Relaxed structures: In4Sn3O12

In In4Sn3O12, a fraction x of the Sn atoms was replaced by Hf. Every composition used one cell of 19 atoms with 3 of these sites, and the atoms and the lattice relaxed.

In4Sn3O12 (P1), relaxed in r2SCAN (VASP):
19
Lattice="6.197 0.0176 0.0088 -1.0432 6.1644 0.0067 -1.0375 -1.2288 6.0743" pbc="T T T"
O 4.713 1.667 0.158
In 2.823 1.571 1.097
O 2.129 3.647 1.062
In -0.266 3.09 1.55
O 0.758 1.27 1.787
O 4.898 5.004 1.76
O 4.065 2.528 2.727
O 2.97 0.089 2.804
In 3.039 4.463 2.843
Sn 0.934 -0.156 3.311
O 0.509 4.002 3.373
O 5.276 -0.097 4.152
Sn 3.768 1.432 4.408
O 1.634 1.381 4.568
O 2.794 3.752 4.904
Sn 0.845 3.198 5.246
O -1.067 2.499 5.508
O 1.114 -1.149 5.806
In 4.117 4.948 6.088

In4Sn3O12 (P1), relaxed in PBEsol (VASP):
19
Lattice="6.214 0.0155 0.007 -1.0482 6.1613 0.0118 -1.0417 -1.223 6.0586" pbc="T T T"
In -1.043 6.154 0.015
O 4.726 1.662 0.165
In 2.824 1.575 1.091
O 2.128 3.648 1.069
In -0.271 3.08 1.549
O 0.764 1.258 1.772
O 4.911 4.995 1.768
O 4.074 2.535 2.712
O 2.972 0.098 2.795
In 3.044 4.469 2.843
Sn 0.935 -0.168 3.325
O 0.534 3.988 3.352
O 5.272 -0.099 4.142
Sn 3.765 1.45 4.402
O 1.631 1.381 4.569
O 2.813 3.729 4.897
Sn 0.846 3.202 5.236
O -1.075 2.517 5.509
O 1.117 -1.117 5.739

In4HfSn2O12 (P1), relaxed in PBEsol (VASP):
19
Lattice="6.2462 0.0061 0.0126 -1.063 6.1706 0.0449 -1.0398 -1.1894 5.9955" pbc="T T T"
In -1.063 6.158 0.057
O 4.738 1.65 0.21
In 2.822 1.563 1.093
O 2.13 3.647 1.079
In -0.285 3.047 1.555
O 0.782 1.215 1.771
O 4.95 5.005 1.827
O 4.074 2.55 2.703
O 3 0.083 2.789
In 3.072 4.49 2.82
O 0.499 3.976 3.324
Hf 0.952 -0.214 3.361
O 5.332 0.023 4.138
Sn 3.797 1.453 4.378
O 1.666 1.431 4.503
O 2.806 3.828 4.869
Sn 0.857 3.213 5.191
O -1.102 2.592 5.488
O 1.138 -1.044 5.555

In4Hf2SnO12 (P1), relaxed in PBEsol (VASP):
19
Lattice="6.2599 -0.0063 0.013 -1.0777 6.1906 0.0402 -1.0393 -1.1953 5.9828" pbc="T T T"
In -0.004 0.015 0.023
O 4.725 1.643 0.218
In 2.81 1.572 1.11
O 2.159 3.67 1.083
In -0.311 3.053 1.542
O 0.773 1.222 1.768
O 4.966 5.005 1.806
O 4.07 2.541 2.715
O 3.006 0.052 2.771
In 3.101 4.494 2.821
O 0.458 3.972 3.313
Hf 0.972 -0.238 3.367
O 5.346 -0.011 4.113
Sn 3.81 1.4 4.36
O 1.682 1.455 4.46
O 2.768 3.915 4.88
Hf 0.859 3.222 5.177
O -1.095 2.54 5.445
O 1.145 -1.04 5.542

In4Hf3O12 (P1), relaxed in PBEsol (VASP):
19
Lattice="6.2519 0.0403 0 -1.0298 6.1001 0.0234 -1.0598 -1.2056 6.042" pbc="T T T"
O 4.702 1.628 0.178
In 2.833 1.563 1.13
O 2.23 3.67 1.08
In -0.296 3.018 1.554
O 0.792 1.227 1.775
O 5.001 5 1.765
O 4.156 2.536 2.71
O 2.978 0.106 2.834
In 3.145 4.481 2.826
O 0.507 3.933 3.346
Hf 0.929 -0.208 3.385
O 5.261 0 4.116
Hf 3.714 1.508 4.403
O 1.624 1.413 4.503
O 2.89 3.641 4.879
Hf 0.84 3.17 5.229
O -1.032 2.412 5.495
O 1.104 -1.024 5.605
In 5.172 -1.138 6.038
